Computed properties of Mn2PdZn (P4/mmm)

The starting structure is that of MnZn (Pm-3m), with half of the Zn replaced by Pd in one ordered arrangement.

The DFT code relaxed the cell in PBE, with the DFT code's soft PAW datasets, plane waves to 420 eV, Gaussian smearing of 0.1 eV. That geometry also served for r2SCAN. A copy was also relaxed with the machine-learned potential PET-OMat-S.

Computing times, on virtual CPUs of a shared Intel Xeon (Granite Rapids) server
Method | k-points | One run
PBE | 13×13×7 | 2 min on 1 CPU
r2SCAN | 13×13×7 | 78 s on 2 CPUs
PET-OMat-S | n/a | under 1 s on 1 CPU
One run is the wall time to compute the 4-atom cell from scratch, at fixed geometry with those k-points, plus any analysis of its bands, orbitals and charges, which differs between methods.

A machine-learned potential finds that this structure, once disturbed, distorts and gains at least 11 meV per atom. PBE: This metal's shear constants change too much with the k-mesh or smearing to give. The formation energy's elemental references include antiferromagnetic fcc Mn. Bulk Mn2PdZn was computed with parallel spins. At its relaxed geometry under PBE, the lower of two antiparallel starts ends about 40 meV per magnetic atom lower, so the moment, gap and stability given are not the ground state's. The k-mesh alone can make changes of about 3% in the density of states, so its trend here is hardly resolved.

data_Mn2PdZn
_symmetry_space_group_name_H-M 'P4/mmm'
_symmetry_Int_Tables_number 123
_cell_length_a 3.122
_cell_length_b 3.122
_cell_length_c 6.023
_cell_angle_alpha 90
_cell_angle_beta 90
_cell_angle_gamma 90
loop_
_atom_site_label
_atom_site_fract_x
_atom_site_fract_y
_atom_site_fract_z
Mn1 0 0 0.2452
Zn1 0.5 0.5 0
Pd1 0.5 0.5 0.5

Method | Formation energy (eV/atom) | Spin moment per atom (μB) | Volume per atom (Å³) | Bulk modulus (GPa)
PBE | −0.034 | 1.94 | 14.67 | 106
PET-OMat-S | −0.067 | n/a | 14.69 | n/a
r2SCAN | n/a | 2.07 | n/a | n/a

It has no band gap in PBE, and the states at the Fermi level are mainly Mn d.

At 0 K, PET-OMat-S finds it unstable against strain.